Monoclinic InGaSe3 from first principles

The starting structure is a calculated one from the Alexandria database (agm005782725).

Method
Structure relaxed by rVV10 in our DFT code. Also run on that structure: the hybrid HSE06+D3(BJ) (VASP), MVS (VASP) and the hybrid HISS (our DFT code).

Computing times, on virtual CPUs of a shared AMD EPYC server
Method | k-points | One run
rVV10 (our DFT code) | 4×6×3 | 62 s on 1 CPU
MVS (VASP) | 4×6×3 | not given
HISS (our DFT code) | 2×4×1 | 62 s on 1 CPU
HSE06+D3(BJ) (VASP) | 2×4×1 | not given
One run is the wall time to compute the 10-atom cell from scratch, at fixed geometry with those k-points, plus any analysis of its bands, orbitals and charges, which differs between methods.

MVS is the meta-GGA “made very simple”, a forerunner of SCAN. HISS is a doubly range-separated hybrid on PBE, with exact exchange only at middle range. The geometry comes from the rVV10 functional, which tends to make lattice constants too large, by up to about 3%.

Properties
Band gap (eV): rVV10 gives 0.29, HSE06+D3(BJ) gives 1.22, MVS gives 1.64, HISS gives 1.46
Formation energy (eV/atom): rVV10 gives −0.427
Volume per atom (Å³): rVV10 gives 28.27
Bulk modulus (GPa): rVV10 gives 27
Harmonic-mean electron mass (m_e): MVS gives 0.185
Harmonic-mean hole mass (m_e): MVS gives 0.67
Shear modulus (GPa): rVV10 gives 9
Highest TO phonon at Γ (cm⁻¹): rVV10 gives 253

Local-orbital LDA in the program CP2K disagrees on the volume per atom, giving 26.27 Å³. r2SCAN+D3(BJ) in our DFT code has no result, as its relaxation didn't settle in 14 steps. r2SCAN+D3(BJ) in the program VASP has no result, as its relaxation didn't settle in 14 steps.

Stability
At 0 K, rVV10 finds no imaginary vibration at the zone centre.

Structure
data_InGaSe3
_symmetry_space_group_name_H-M 'P21/m'
_symmetry_Int_Tables_number 11
_cell_length_a 6.96
_cell_length_b 3.971
_cell_length_c 10.628
_cell_angle_alpha 90
_cell_angle_beta 105.77
_cell_angle_gamma 90
loop_
_atom_site_label
_atom_site_fract_x
_atom_site_fract_y
_atom_site_fract_z
Ga1 0.4086 0.25 0.2133
Se1 0.2937 0.25 0.416
Se2 0.772 0.25 0.286
Se3 0.2318 0.75 0.0864
In1 0.0419 0.75 0.2877

In has 5 Se at 2.73 to 2.80 Å; Ga has 4 Se at 2.44 to 2.52 Å.